Crystal record: YIr2Ge2 (P4/nmm)

This crystal was built from YPt2Ge2 (P4/nmm) by replacing Pt by Ir.

How was it computed?
We optimised the atoms and lattice with plane-wave r2SCAN in our DFT code, keeping the symmetry. For comparison we relaxed it with the hybrid HSE06 (our DFT code), PBEsol (our DFT code) and the machine-learned potential PET-OMat-S.

Computing times, on virtual CPUs of a shared AMD EPYC server
Method | k-points | One run
r2SCAN (our DFT code) | 7×7×3 | 39 s on 1 CPU
r2SCAN (GPAW) | 7×7×3 | not given
PBEsol (our DFT code) | 7×7×3 | 20 s on 1 CPU
r2SCAN+rVV10 (our DFT code) | 7×7×3 | 29 s on 1 CPU
HSE06 (our DFT code) | 7×7×3 | 44 s on 6 CPUs
PET-OMat-S | n/a | under 1 s on 1 CPU
One run is the wall time to compute the 10-atom cell from scratch, at fixed geometry with those k-points, plus any analysis of its bands, orbitals and charges, which differs between methods.

HSE06 tends to make a metal's bands too wide and its moments too large, so a GGA is often nearer to measurement. The density of states is a broadened average over interpolated bands, and can be 20% or more from the value at the Fermi level itself.

Where are the atoms?
The crystal is tetragonal (P4/nmm). Its primitive cell in POSCAR format:
YIr2Ge2
1.0
4.2029 0 0
0 4.2029 0
0 0 10.0359
Ge Y Ir
4 2 4
Direct
0 0 0.5
0.5 0.5 0.5
0.5 0 0.8679
0 0.5 0.1321
0.5 0 0.2543
0 0.5 0.7457
0 0 0
0.5 0.5 0
0.5 0 0.6289
0 0.5 0.3711

What does the calculation predict?
Formation energy (eV/atom): r2SCAN gives −0.840, HSE06 gives −0.921, PBEsol gives −0.781, PET-OMat-S gives −0.760
Volume per atom (Å³): r2SCAN gives 17.73, HSE06 gives 17.61, PBEsol gives 17.49, PET-OMat-S gives 18.10
Bulk modulus (GPa): PBEsol gives 177, PET-OMat-S gives 159
Density of states at E_F (states/eV per atom): r2SCAN gives 0.43, HSE06 gives 0.36, PBEsol gives 0.45
Shear modulus (GPa): PBEsol gives 53, PET-OMat-S gives 46
Debye temperature from elasticity (K): PBEsol gives 274, PET-OMat-S gives 258
Highest phonon at Γ (cm⁻¹): PBEsol gives 303, PET-OMat-S gives 289

It has no band gap in r2SCAN. It has none in HSE06 either.

What is known of its stability?
At 0 K, PBEsol finds no imaginary vibration at the zone centre.